Relaxed structures from a DFT study of Pd on Si's site in Si3N4 (P31c)

They can include metastable forms and reference structures, such as a clean host or a free molecule. Learned potentials proposed many of the starting structures, and made any amorphous part.

A periodic cell (N96PdSi71, charge -3, atomic moments summing to 0.8 μB), relaxed in r2SCAN:
168
Lattice="0 13.4278 0 11.6288 6.7139 0 -3.8763 6.7139 -11.2395" pbc="T T T"
Si 2.523 23.594 -11.231
N 5.304 13.389 -11.054
Pd 6.284 16.288 -11.096
N -2.497 8.808 -10.979
N 1.252 11.33 -11.013
N -2.481 13.431 -11
N 1.209 15.563 -11.021
N -2.615 18 -11.029
N 5.002 18.178 -11.007
N 1.426 20.117 -11.026
N 5.076 22.278 -11.027
N 2.737 9.372 -9.696
N -1.648 11.109 -9.713
N 2.855 13.136 -9.712
N -1.153 16.049 -9.72
N 2.157 17.832 -9.692
N -1.01 19.808 -9.709
N 6.714 19.828 -9.695
N 6.06 24.547 -9.718
Si 1.319 12.322 -9.593
Si -1.644 12.837 -9.611
Si 6.134 12.871 -9.617
N -0.004 13.434 -9.586
N 7.764 13.417 -9.614
Si 0.318 15.131 -9.594
Si 8.058 15.156 -9.62
Si -2.56 19.023 -9.62
Si 5.169 19.012 -9.615
Si 2.249 19.572 -9.592
Si 4.189 21.852 -9.593
N 3.852 20.186 -9.536
N 6.823 16.14 -9.141
N 0.052 8.955 -8.752
N 7.74 22.375 -8.755
N 3.885 15.681 -8.706
Si -1.323 9.965 -8.461
Si -2.32 16.314 -8.466
Si 7.525 20.675 -8.45
Si -0.239 7.278 -8.431
Si 1.594 9.622 -8.427
Si 3.666 13.995 -8.43
Si 2.535 16.713 -8.421
Si 6.397 23.42 -8.442
Si 5.454 16.37 -8.31
N -2.482 8.722 -8.246
N 1.222 11.308 -8.203
N -2.458 13.443 -8.215
N 5.296 13.44 -8.212
N 1.249 15.544 -8.207
N -2.681 18.001 -8.236
N 5.029 18.049 -8.17
N 1.409 20.161 -8.204
N 5.117 22.273 -8.204
N -1.014 7.002 -6.882
N 2.185 9.033 -6.892
N -1.162 10.796 -6.913
N 6.586 10.812 -6.908
N 2.843 13.726 -6.9
N -1.694 15.742 -6.947
N 2.702 17.528 -6.876
N 6.723 20.455 -6.899
Si 2.233 7.297 -6.787
Si 0.301 11.726 -6.791
Si 8.051 11.748 -6.82
N -0.007 13.43 -6.782
N 7.736 13.446 -6.806
Si -1.641 14.007 -6.797
Si 6.099 14.025 -6.78
Si 9.084 14.538 -6.806
Si 1.315 14.552 -6.78
Si 4.167 18.46 -6.761
Si 5.19 21.268 -6.789
N 5.88 15.73 -6.717
N 3.862 20.162 -6.747
N 0.015 17.912 -5.975
N 3.865 11.182 -5.935
N 7.727 17.884 -5.914
Si -1.349 16.894 -5.703
Si -0.213 6.157 -5.615
Si 2.515 10.156 -5.617
Si 5.445 10.542 -5.625
Si 3.647 12.87 -5.622
Si 6.358 16.867 -5.555
Si 1.564 17.235 -5.611
Si 9.313 17.229 -5.644
Si 7.514 19.58 -5.627
N 9.004 11.341 -5.456
N 1.423 6.698 -5.39
N 5.08 8.854 -5.403
N 1.236 11.317 -5.404
N 5.295 13.361 -5.404
N 8.944 15.548 -5.415
N 1.203 15.551 -5.391
N 5.095 18.046 -5.367
N 9.164 20.099 -5.418
N -1.183 16.067 -4.22
N -1.027 6.391 -4.088
N 2.712 9.328 -4.095
N 6.053 11.104 -4.091
N 2.835 13.119 -4.094
N 2.17 17.823 -4.08
N 9.97 17.782 -4.125
N 6.702 19.836 -4.101
Si 2.237 6.13 -3.965
N 3.863 6.717 -3.956
Si 4.186 8.413 -3.978
Si 1.297 12.31 -3.975
Si 9.058 12.297 -3.999
Si 6.118 12.837 -3.976
N -0.033 13.421 -3.973
N 7.744 13.428 -4.009
Si 0.258 15.141 -3.958
Si 8.063 15.125 -3.976
N 6.606 16.069 -4.026
Si 5.182 19.031 -3.958
Si 9.972 19.515 -3.987
N 7.714 8.914 -3.214
N 0.003 8.923 -3.128
N 3.878 15.67 -3.132
Si 9.296 9.593 -2.931
Si -0.234 7.235 -2.787
Si 7.543 7.232 -2.82
Si 1.569 9.58 -2.816
Si 6.407 9.967 -2.821
Si 3.643 13.982 -2.815
Si 5.439 16.327 -2.78
Si 2.516 16.693 -2.798
Si 10.285 16.677 -2.823
N 8.897 11.27 -2.654
N 1.419 6.732 -2.585
N 5.101 8.829 -2.591
N 1.209 11.267 -2.609
N 5.288 13.453 -2.602
N 1.258 15.516 -2.605
N 9.007 15.529 -2.598
N 5.09 18.017 -2.574
N 9.103 19.959 -2.595
N 10.052 8.82 -1.715
N 2.745 4.072 -1.277
N 6.715 7.023 -1.286
N 2.192 9.017 -1.286
N 6.586 10.793 -1.3
N 2.85 13.71 -1.293
N 10.593 13.723 -1.269
N 10.482 17.492 -1.285
Si 4.179 5.01 -1.156
N 3.867 6.714 -1.153
Si 10.027 7.253 -1.243
Si 5.184 7.837 -1.17
Si 0.33 11.699 -1.172
Si 8.086 11.717 -1.158
N 0.033 13.373 -1.172
N 7.728 13.45 -1.233
Si 6.12 14.008 -1.176
Si 9.064 14.527 -1.167
N 6.033 15.748 -1.25
Si 2.223 7.276 -1.143
Si 1.31 14.55 -1.146
N 0.065 4.461 -0.389
N 3.889 11.183 -0.326
N 7.749 17.904 -0.322
Si 1.543 3.804 -0.006
Si 7.539 6.17 -0.014
Si 2.544 10.146 -0.016
Si 5.468 10.538 -0.006
Si 11.368 12.757 -0.003
Si 3.662 12.872 -0.009
Si 9.323 17.25 -0.011

A periodic cell (N48PdSi35, charge -1, atomic moments summing to 0.8 μB), relaxed in r2SCAN:
84
Lattice="3.8763 -6.7139 5.6197 -7.7525 0 5.6197 -3.8763 -6.7139 -5.6197" pbc="T T T"
N -3.852 -6.753 -3.996
N -2.662 -8.887 -2.607
N -6.348 -6.715 -2.596
N -2.622 -4.599 -2.612
N -4.999 -9.347 -1.279
N -8.781 -6.401 -1.279
N -1.038 -6.357 -1.28
N -1.147 -2.65 -1.286
Si -3.56 -8.36 -1.19
N -3.911 -6.661 -1.226
Si -5.533 -6.111 -1.181
Si -2.578 -5.568 -1.183
N -5.633 -4.385 -1.236
Pd -1.471 -10.03 -0.237
Si -6.16 -9.602 -0.01
Si -7.966 -7.261 -0.013
Si -0.261 -7.205 0.02
Si -5.24 -3.26 0
Si -2.302 -2.89 -0.004
N -2.662 -8.512 0.219
N -6.329 -6.729 0.216
N -2.679 -4.572 0.217
N -5.574 -9.021 1.531
N -8.767 -7.046 1.528
N -5.031 -4.067 1.527
N -1.672 -2.324 1.529
Si 0.29 -11.742 1.637
Si -10.296 -7.868 1.625
Si -5.514 -7.282 1.644
N -1.041 -6.957 1.556
Si -3.569 -4.983 1.649
Si -1.618 -0.577 1.637
N -1.182 -10.949 1.67
Si -2.566 -7.754 1.685
N -3.911 -6.659 1.701
N -3.886 -11.181 2.497
N -7.748 -4.488 2.467
N 0.009 -4.507 2.481
Si 1.593 -3.873 2.718
Si -4.101 -12.869 2.807
Si -2.309 -10.525 2.819
Si -5.235 -10.158 2.804
Si -7.982 -6.169 2.808
Si -0.205 -6.19 2.83
Si -6.184 -3.834 2.781
Si -9.1 -3.455 2.784
Si -1.325 -3.454 2.806
N -6.507 -11.328 3.016
N -2.675 -8.828 3.028
N 1.356 -6.9 3.016
N -6.342 -6.697 3.031
N -2.627 -4.585 3.034
N -6.534 -2.153 3.01
N 2.344 -4.7 3.993
N -5.034 -9.342 4.334
N -5.548 -4.4 4.299
Si -6.458 -12.32 4.447
N -1.025 -6.4 4.356
Si 2.268 -6.309 4.369
Si -5.512 -6.131 4.446
Si -7.411 -1.756 4.445
Si -3.571 -8.415 4.45
N -3.88 -6.71 4.469
Si -2.558 -5.588 4.453
N -7.678 -8.82 5.245
N -0.003 -8.954 5.308
N -3.847 -2.227 5.258
Si -6.195 -9.618 5.604
Si -0.218 -7.267 5.623
Si -5.188 -3.27 5.558
N -6.551 -11.302 5.829
N -2.634 -8.809 5.836
N 1.439 -6.774 5.813
N -6.34 -6.686 5.844
N -2.655 -4.576 5.835
N -6.479 -2.149 5.82
N -5.525 -9.056 7.112
N -5.016 -4.084 7.061
Si -5.523 -7.328 7.23
N -1.032 -7.014 7.151
Si -2.567 -7.828 7.262
N -3.895 -6.716 7.27
Si -3.574 -5.012 7.257
N -3.839 -6.798 10.073

A periodic cell (N48PdSi35, charge +2), relaxed in HSE06:
84
Lattice="3.8763 -6.7139 5.6197 -7.7525 0 5.6197 -3.8763 -6.7139 -5.6197" pbc="T T T"
N -3.877 -6.736 -3.974
N -2.65 -8.868 -2.611
N -6.33 -6.675 -2.584
N -2.595 -4.604 -2.596
N -1.742 -11.232 -1.411
N -5.016 -9.347 -1.276
N -1.026 -6.375 -1.283
N -1.158 -2.615 -1.263
Si -3.538 -8.443 -1.189
N -3.862 -6.734 -1.171
N -8.793 -6.359 -1.249
Si -5.499 -6.151 -1.152
Si -2.566 -5.59 -1.155
N -5.571 -4.408 -1.249
Pd -1.067 -10.129 -0.023
Si -6.174 -9.592 -0.004
Si -7.975 -7.256 0.006
Si -0.244 -7.101 0.039
Si -5.21 -3.271 0.022
Si -2.307 -2.89 0.012
N -2.556 -8.815 0.196
N -6.329 -6.739 0.224
N -2.676 -4.578 0.217
N -5.556 -9.026 1.53
N -8.795 -6.987 1.528
N -5.027 -4.106 1.536
N -1.694 -2.318 1.541
Si -10.297 -7.849 1.632
Si -5.499 -7.296 1.641
N -1.029 -7.009 1.557
N -3.863 -6.734 1.639
Si -3.559 -5.023 1.646
Si 0.345 -11.788 1.706
N -1.149 -10.849 1.695
Si -2.544 -7.849 1.654
Si -1.643 -0.597 1.659
N -3.898 -11.192 2.502
N -7.742 -4.472 2.486
N -0.033 -4.491 2.457
Si 1.519 -3.828 2.711
Si -4.104 -12.878 2.823
Si -5.241 -10.152 2.793
Si -7.963 -6.152 2.801
Si -0.244 -6.157 2.845
Si -6.168 -3.827 2.801
Si -9.068 -3.435 2.838
Si -1.366 -3.445 2.812
Si -2.381 -10.529 2.9
N -6.533 -11.292 3.024
N -2.66 -8.844 3.044
N -6.33 -6.701 3.028
N 1.398 -6.725 3.021
N -2.631 -4.609 3.032
N -6.548 -2.146 3.025
N -4.997 -9.352 4.341
N -5.555 -4.397 4.329
Si -6.47 -12.315 4.407
N -1.03 -6.404 4.367
Si 2.249 -6.254 4.439
Si -5.496 -6.12 4.431
Si -3.536 -8.39 4.467
N -3.878 -6.706 4.464
Si -2.56 -5.583 4.461
Si -7.42 -1.73 4.459
N 0.004 -8.949 5.316
N -7.618 -8.791 5.3
N -3.868 -2.222 5.302
Si -6.068 -9.572 5.633
Si -0.23 -7.268 5.64
Si -5.204 -3.271 5.596
N -6.783 -11.199 5.771
N -2.615 -8.822 5.845
N -6.324 -6.71 5.841
N 1.425 -6.745 5.847
N -2.675 -4.563 5.836
N -6.487 -2.122 5.836
N -5.047 -4.109 7.118
N -5.541 -9.028 7.165
N -1.03 -7.017 7.172
Si -3.572 -5.008 7.245
Si -2.556 -7.836 7.272
Si -5.492 -7.282 7.26
N -3.874 -6.71 7.276
N -3.868 -6.745 10.081

A periodic cell (N48PdSi35, charge +1, net moment 1 μB), relaxed in HSE06:
84
Lattice="3.8763 -6.7139 5.6197 -7.7525 0 5.6197 -3.8763 -6.7139 -5.6197" pbc="T T T"
N -3.87 -6.748 -3.984
N -2.652 -8.87 -2.617
N -6.345 -6.697 -2.583
N -2.612 -4.59 -2.619
N -1.796 -11.258 -1.38
N -5.011 -9.339 -1.284
N -8.805 -6.36 -1.253
N -1.023 -6.336 -1.296
N -5.592 -4.408 -1.252
N -1.161 -2.617 -1.28
Si -3.527 -8.428 -1.189
N -3.871 -6.717 -1.189
Si -5.508 -6.145 -1.165
Si -2.573 -5.575 -1.178
Pd -1.036 -10.08 -0.059
Si -6.17 -9.587 -0.015
Si -7.978 -7.252 -0.001
Si -0.224 -7.083 0.015
Si -5.222 -3.274 0.006
Si -2.309 -2.881 0.002
N -2.544 -8.77 0.174
N -6.331 -6.737 0.219
N -2.682 -4.569 0.204
N -5.559 -9.021 1.524
N -8.791 -6.991 1.524
N -1.022 -6.992 1.538
N -5.029 -4.098 1.527
N -1.691 -2.322 1.534
Si -10.297 -7.855 1.627
Si -2.534 -7.84 1.624
Si -5.498 -7.29 1.637
N -3.864 -6.723 1.633
Si -3.558 -5.016 1.635
Si 0.305 -11.782 1.685
N -1.224 -10.979 1.654
Si -1.641 -0.596 1.655
N -0.024 -4.489 2.448
N -3.909 -11.196 2.499
N -7.745 -4.459 2.467
Si 1.534 -3.838 2.743
Si -4.111 -12.878 2.82
Si -5.239 -10.151 2.787
Si -0.233 -6.158 2.829
Si -7.964 -6.139 2.79
Si -6.171 -3.816 2.791
Si -9.082 -3.426 2.809
Si -1.353 -3.444 2.806
Si -2.369 -10.551 2.863
N -6.536 -11.287 3.017
N -2.648 -8.852 3.012
N -6.326 -6.682 3.023
N 1.394 -6.746 3.018
N -2.628 -4.603 3.022
N -6.553 -2.136 3.014
N -4.986 -9.345 4.323
N -5.548 -4.382 4.315
Si -6.482 -12.3 4.412
Si -3.524 -8.395 4.436
N -3.87 -6.707 4.449
N -1.029 -6.404 4.354
Si 2.227 -6.241 4.441
Si -5.489 -6.107 4.432
Si -2.556 -5.58 4.45
Si -7.428 -1.72 4.448
N -7.588 -8.726 5.22
N -0.004 -8.953 5.306
N -3.866 -2.218 5.295
Si -6.088 -9.543 5.601
Si -0.236 -7.274 5.631
Si -5.205 -3.266 5.594
N -6.77 -11.18 5.767
N -2.617 -8.813 5.831
N 1.418 -6.775 5.845
N -2.675 -4.559 5.826
N -6.487 -2.118 5.821
N -6.312 -6.643 5.851
N -5.541 -9.012 7.138
N -5.043 -4.094 7.12
Si -5.499 -7.266 7.25
N -1.034 -7.016 7.163
Si -3.573 -4.998 7.24
Si -2.562 -7.829 7.258
N -3.874 -6.701 7.266
N -3.878 -6.737 10.074

A periodic cell (N48PdSi35, net moment 2 μB), relaxed in HSE06:
84
Lattice="3.8763 -6.7139 5.6197 -7.7525 0 5.6197 -3.8763 -6.7139 -5.6197" pbc="T T T"
N -3.872 -6.748 -3.975
N -2.672 -8.88 -2.617
N -6.352 -6.705 -2.567
N -2.599 -4.603 -2.602
N -5.014 -9.347 -1.275
N -1.021 -6.338 -1.276
N -1.161 -2.629 -1.271
Si -3.524 -8.436 -1.175
N -3.873 -6.717 -1.177
N -8.815 -6.361 -1.237
Si -2.568 -5.579 -1.162
N -5.623 -4.413 -1.197
Si -5.511 -6.147 -1.149
Pd -1.058 -10.084 0.003
Si -6.171 -9.589 -0.004
Si -7.983 -7.254 0.011
Si -0.218 -7.134 0.013
Si -5.23 -3.273 0.032
Si -2.313 -2.882 0.011
N -2.571 -8.775 0.196
N -6.333 -6.746 0.234
N -2.687 -4.57 0.219
N -5.566 -9.025 1.539
N -8.791 -7.004 1.539
N -1.028 -7.009 1.537
N -1.694 -2.318 1.541
Si -10.307 -7.858 1.639
Si -2.541 -7.852 1.632
N -5.026 -4.092 1.551
Si 0.285 -11.772 1.712
N -1.214 -10.986 1.749
Si -5.501 -7.292 1.653
N -3.87 -6.722 1.653
Si -3.56 -5.018 1.652
Si -1.643 -0.584 1.657
N -0.029 -4.503 2.437
N -3.906 -11.194 2.526
N -7.744 -4.466 2.475
Si 1.539 -3.854 2.742
Si -4.115 -12.873 2.838
Si -5.24 -10.155 2.807
Si -0.231 -6.176 2.824
Si -7.971 -6.145 2.808
Si -6.177 -3.818 2.802
Si -9.086 -3.434 2.811
Si -1.343 -3.449 2.808
Si -2.358 -10.551 2.899
N -6.534 -11.297 3.025
N -2.654 -8.849 3.036
N 1.367 -6.815 3.025
N -6.327 -6.677 3.034
N -2.629 -4.601 3.034
N -6.556 -2.136 3.024
N 2.135 -4.568 4.149
N -4.985 -9.353 4.341
N -5.552 -4.383 4.321
Si -6.503 -12.297 4.432
N -1.031 -6.406 4.359
Si 2.216 -6.223 4.414
Si -3.534 -8.398 4.454
N -3.873 -6.705 4.464
Si -5.494 -6.109 4.45
Si -2.555 -5.581 4.46
Si -7.436 -1.719 4.456
N -7.581 -8.73 5.146
N -0.011 -8.954 5.323
N -3.866 -2.218 5.293
Si -6.127 -9.539 5.599
Si -0.232 -7.269 5.639
Si -5.207 -3.262 5.591
N -6.782 -11.186 5.789
N -2.62 -8.807 5.849
N 1.418 -6.767 5.841
N -2.674 -4.561 5.837
N -6.487 -2.114 5.824
N -6.314 -6.642 5.864
N -5.54 -9.029 7.137
N -5.044 -4.086 7.102
N -1.036 -7.011 7.174
Si -2.568 -7.821 7.273
Si -5.512 -7.285 7.257
N -3.886 -6.701 7.28
Si -3.584 -4.995 7.253
N -3.889 -6.747 10.079

A periodic cell (N48PdSi35, charge -1, net moment 1 μB), relaxed in HSE06:
84
Lattice="3.8763 -6.7139 5.6197 -7.7525 0 5.6197 -3.8763 -6.7139 -5.6197" pbc="T T T"
N -3.851 -6.772 -3.978
N -2.664 -8.887 -2.614
N -2.609 -4.598 -2.607
N -6.368 -6.753 -2.547
N -1.707 -11.273 -1.442
N -4.999 -9.349 -1.273
N -1.014 -6.313 -1.283
N -1.157 -2.635 -1.282
Si -3.5 -8.438 -1.161
N -3.869 -6.716 -1.182
N -8.819 -6.37 -1.229
Si -5.509 -6.156 -1.154
Si -2.565 -5.574 -1.168
N -5.635 -4.423 -1.185
Si -6.157 -9.593 -0.005
Si -7.975 -7.261 0.011
Si -0.196 -7.177 -0.034
Si -5.228 -3.285 0.031
Si -2.304 -2.882 0.009
Pd -0.993 -10.054 0.078
N -2.56 -8.766 0.199
N -6.324 -6.757 0.234
N -2.682 -4.57 0.22
N -5.56 -9.03 1.543
N -8.777 -7.018 1.541
N -0.999 -7.022 1.517
N -1.681 -2.322 1.54
Si -10.295 -7.875 1.641
Si -2.52 -7.859 1.621
N -5.016 -4.093 1.556
Si 0.258 -11.784 1.714
Si -5.487 -7.295 1.653
N -3.855 -6.723 1.658
Si -3.549 -5.021 1.653
Si -1.634 -0.576 1.662
N -1.282 -11.155 1.759
N -0.004 -4.504 2.448
N -3.912 -11.21 2.534
N -7.745 -4.462 2.462
Si -4.115 -12.885 2.845
Si -5.232 -10.163 2.813
Si -0.213 -6.183 2.808
Si -7.964 -6.144 2.805
Si 1.575 -3.861 2.781
Si -6.175 -3.825 2.801
Si -1.319 -3.45 2.808
Si -9.098 -3.433 2.79
Si -2.346 -10.585 2.881
N -6.527 -11.304 3.027
N -2.632 -8.867 3.026
N 1.382 -6.815 3.028
N -6.309 -6.653 3.022
N -2.611 -4.602 3.032
N -6.551 -2.141 3.021
N -4.956 -9.365 4.339
N -1.02 -6.415 4.35
N -5.542 -4.385 4.319
Si -6.508 -12.289 4.447
Si -3.515 -8.412 4.441
Si 2.219 -6.2 4.423
N -3.857 -6.713 4.458
Si -5.481 -6.113 4.451
Si -2.541 -5.588 4.456
Si -7.433 -1.72 4.454
N -7.547 -8.699 4.971
N -0.008 -8.965 5.322
N -3.856 -2.225 5.293
Si -6.157 -9.508 5.558
Si -0.225 -7.279 5.635
Si -5.199 -3.268 5.594
N -6.772 -11.176 5.801
N -2.611 -8.811 5.848
N 1.423 -6.791 5.838
N -2.663 -4.568 5.836
N -6.479 -2.123 5.818
N -6.302 -6.632 5.863
N -5.555 -9.023 7.118
N -5.031 -4.085 7.105
N -1.032 -7.019 7.171
Si -2.564 -7.825 7.269
Si -5.51 -7.284 7.253
N -3.878 -6.704 7.277
Si -3.576 -4.998 7.257
N -3.886 -6.75 10.083

A periodic cell (N48PdSi35, charge -2, net moment 2 μB), relaxed in HSE06:
84
Lattice="3.8763 -6.7139 5.6197 -7.7525 0 5.6197 -3.8763 -6.7139 -5.6197" pbc="T T T"
N -3.857 -6.731 -3.987
N -2.698 -8.877 -2.608
N -6.344 -6.689 -2.587
N -2.563 -4.625 -2.589
N -5.038 -9.328 -1.288
N -8.786 -6.395 -1.269
N -1.032 -6.394 -1.259
N -1.145 -2.645 -1.274
Si -3.576 -8.379 -1.162
N -3.904 -6.659 -1.212
Si -5.524 -6.102 -1.164
Si -2.557 -5.584 -1.158
N -5.656 -4.378 -1.176
Pd -1.536 -10.173 -0.087
Si -6.169 -9.591 0.001
Si -7.971 -7.252 -0.001
Si -0.234 -7.285 0.016
Si -5.238 -3.244 0.032
Si -2.303 -2.88 0.004
N -6.329 -6.734 0.226
N -2.681 -4.561 0.228
N -2.811 -8.627 0.276
N -8.769 -7.039 1.541
N -1.058 -6.986 1.538
N -1.676 -2.305 1.531
N -5.596 -9.014 1.551
Si -10.307 -7.855 1.64
N -5.02 -4.051 1.552
Si -1.62 -0.553 1.639
Si 0.314 -11.723 1.672
Si -2.589 -7.787 1.668
Si -5.513 -7.277 1.66
N -3.913 -6.649 1.721
Si -3.565 -4.982 1.665
N -1.095 -10.857 1.804
N -3.863 -11.163 2.514
N -7.732 -4.488 2.492
N 0.002 -4.506 2.483
Si 1.589 -3.858 2.729
Si -4.102 -12.842 2.822
Si -5.218 -10.145 2.821
Si -7.988 -6.168 2.831
Si -0.223 -6.199 2.814
Si -6.177 -3.827 2.799
Si -9.08 -3.451 2.796
Si -1.322 -3.441 2.809
Si -2.293 -10.501 2.874
N -6.473 -11.33 3.019
N 1.332 -6.92 3.03
N -6.341 -6.683 3.046
N -2.62 -4.579 3.042
N -6.54 -2.145 3.022
N -2.677 -8.81 3.063
N 2.419 -4.683 3.905
Si 2.262 -6.257 4.347
N -5.548 -4.39 4.313
N -5.017 -9.343 4.354
N -1.034 -6.395 4.359
Si -6.468 -12.305 4.464
Si -3.573 -8.4 4.473
N -3.884 -6.695 4.492
Si -5.517 -6.124 4.471
Si -2.562 -5.574 4.468
Si -7.419 -1.738 4.457
N -7.666 -8.871 5.248
N -0.002 -8.94 5.327
N -3.851 -2.211 5.261
Si -6.212 -9.61 5.611
Si -0.218 -7.25 5.629
Si -5.188 -3.249 5.559
N 1.435 -6.738 5.813
N -6.476 -2.125 5.824
N -6.529 -11.309 5.858
N -2.624 -8.785 5.86
N -6.339 -6.672 5.869
N -2.672 -4.562 5.85
N -5.505 -9.058 7.124
N -5.027 -4.051 7.052
Si -5.53 -7.33 7.247
N -1.03 -6.994 7.163
Si -2.57 -7.804 7.281
N -3.903 -6.699 7.295
Si -3.598 -4.987 7.291
N -3.849 -6.787 10.082

A periodic cell (N48PdSi35, charge -3, net moment 1 μB), relaxed in HSE06:
84
Lattice="3.8763 -6.7139 5.6197 -7.7525 0 5.6197 -3.8763 -6.7139 -5.6197" pbc="T T T"
Si -5.463 -7.004 -3.97
N -3.732 -6.834 -4.035
N -2.648 -8.881 -2.603
N -2.6 -4.568 -2.604
N -6.424 -6.809 -2.507
N -1.578 -11.271 -1.492
N -5.009 -9.317 -1.29
N -3.912 -6.628 -1.254
N -8.815 -6.415 -1.261
N -1.037 -6.365 -1.276
N -1.148 -2.624 -1.274
Si -3.55 -8.35 -1.208
Si -5.54 -6.079 -1.196
Si -2.569 -5.544 -1.168
N -5.65 -4.344 -1.238
Si -6.138 -9.586 -0.012
Si -7.949 -7.263 -0.015
Si -0.264 -7.285 0.012
Si -5.247 -3.246 -0.002
Si -2.295 -2.811 0.037
N -2.724 -8.535 0.188
N -6.32 -6.708 0.222
N -2.676 -4.523 0.221
Pd -1.535 -10.153 0.436
N -5.568 -9.009 1.542
N -8.722 -7.069 1.537
N -1.056 -6.949 1.542
N -5.032 -4.05 1.531
N -1.673 -2.217 1.537
Si -10.235 -7.935 1.624
Si -2.57 -7.796 1.646
Si -5.497 -7.264 1.642
Si -3.558 -4.965 1.65
Si 0.372 -11.849 1.658
N -3.898 -6.639 1.704
N -1.286 -11.678 1.863
N -3.895 -11.194 2.518
N -7.74 -4.481 2.491
N 0.003 -4.462 2.471
Si -2.281 -10.551 2.737
Si -4.121 -12.882 2.836
Si -5.22 -10.147 2.824
Si -7.975 -6.169 2.822
Si -0.222 -6.143 2.802
Si 1.606 -3.855 2.816
Si -6.178 -3.821 2.792
Si -9.082 -3.425 2.798
Si -1.323 -3.378 2.773
N -6.495 -11.319 3.024
N -2.702 -8.831 3.035
N 1.355 -6.827 3.005
N -6.331 -6.683 3.034
N -2.617 -4.55 3.028
N -6.553 -2.141 3.01
N -1.035 -6.385 4.343
N -5.531 -4.397 4.3
N -5.045 -9.332 4.355
Si 2.24 -6.173 4.365
Si -2.558 -5.564 4.441
Si -6.478 -12.298 4.465
Si -3.579 -8.41 4.453
N -3.877 -6.694 4.475
Si -5.512 -6.13 4.458
Si -7.424 -1.717 4.456
N -7.717 -8.892 5.32
N -0.018 -8.935 5.31
N -3.833 -2.229 5.274
Si -6.24 -9.599 5.626
Si -0.223 -7.25 5.617
Si -5.167 -3.283 5.571
N -2.639 -8.793 5.843
N 1.417 -6.767 5.773
N -6.348 -6.673 5.844
N -2.663 -4.558 5.836
N -6.446 -2.157 5.79
N -6.502 -11.309 5.867
N -5.51 -9.033 7.128
N -1.049 -6.998 7.149
N -5.022 -4.073 7.093
Si -5.535 -7.301 7.235
Si -2.578 -7.811 7.261
N -3.899 -6.695 7.271
Si -3.575 -4.992 7.271
N -3.869 -6.757 10.061

A periodic cell (N48PdSi35, charge -4), relaxed in HSE06:
84
Lattice="3.8763 -6.7139 5.6197 -7.7525 0 5.6197 -3.8763 -6.7139 -5.6197" pbc="T T T"
N -3.724 -6.798 -4.079
Si -5.461 -6.966 -3.959
N -2.661 -8.867 -2.609
N -2.627 -4.554 -2.621
N -6.45 -6.876 -2.48
N -1.608 -11.236 -1.439
N -5.012 -9.323 -1.29
N -3.91 -6.644 -1.251
N -8.824 -6.455 -1.274
N -1.044 -6.357 -1.285
N -1.155 -2.619 -1.282
Si -3.535 -8.372 -1.176
Si -5.541 -6.085 -1.214
Si -2.583 -5.541 -1.194
N -5.668 -4.346 -1.225
Si -6.136 -9.588 -0.011
Si -7.944 -7.27 -0.021
Si -0.246 -7.294 -0.014
Si -5.256 -3.247 -0.002
Si -2.297 -2.807 0.035
N -2.736 -8.628 0.214
N -6.316 -6.711 0.219
N -2.683 -4.522 0.207
Pd -1.327 -10.222 0.673
N -5.576 -9.012 1.545
N -8.711 -7.077 1.534
N -1.052 -6.957 1.522
N -5.033 -4.046 1.536
N -1.669 -2.219 1.531
Si 0.308 -11.765 1.607
Si -10.247 -7.909 1.619
Si -2.567 -7.822 1.625
Si -5.493 -7.265 1.639
Si -3.557 -4.969 1.64
N -3.892 -6.643 1.694
N -1.362 -11.812 1.974
N -3.911 -11.21 2.54
N -7.749 -4.473 2.492
N 0.005 -4.457 2.47
Si -2.294 -10.554 2.73
Si -4.119 -12.901 2.84
Si -5.219 -10.149 2.829
Si -7.978 -6.165 2.815
Si -0.222 -6.142 2.785
Si -6.185 -3.816 2.793
Si 1.607 -3.841 2.844
Si -9.103 -3.42 2.786
Si -1.32 -3.372 2.769
N -6.5 -11.319 3.022
N -2.718 -8.822 3.036
N 1.36 -6.808 3.003
N -6.326 -6.665 3.028
N -2.616 -4.551 3.019
N -6.558 -2.134 3.008
N -5.029 -9.327 4.347
N -1.036 -6.386 4.331
N -5.535 -4.386 4.303
Si -3.581 -8.403 4.445
Si 2.232 -6.143 4.376
Si -2.557 -5.561 4.433
Si -6.462 -12.302 4.462
N -3.878 -6.684 4.473
Si -5.512 -6.119 4.459
Si -7.433 -1.705 4.453
N -7.66 -8.859 5.219
N -0.025 -8.938 5.309
N -3.834 -2.238 5.28
Si -6.237 -9.6 5.606
Si -0.223 -7.251 5.609
Si -5.176 -3.278 5.583
N -6.4 -11.322 5.849
N -2.643 -8.786 5.841
N 1.414 -6.779 5.767
N -2.663 -4.561 5.833
N -6.452 -2.15 5.788
N -6.346 -6.629 5.854
N -5.514 -9.019 7.119
N -1.052 -6.999 7.14
N -5.023 -4.064 7.108
Si -5.538 -7.289 7.231
Si -2.582 -7.807 7.256
N -3.899 -6.689 7.265
Si -3.575 -4.987 7.271
N -3.876 -6.743 10.045
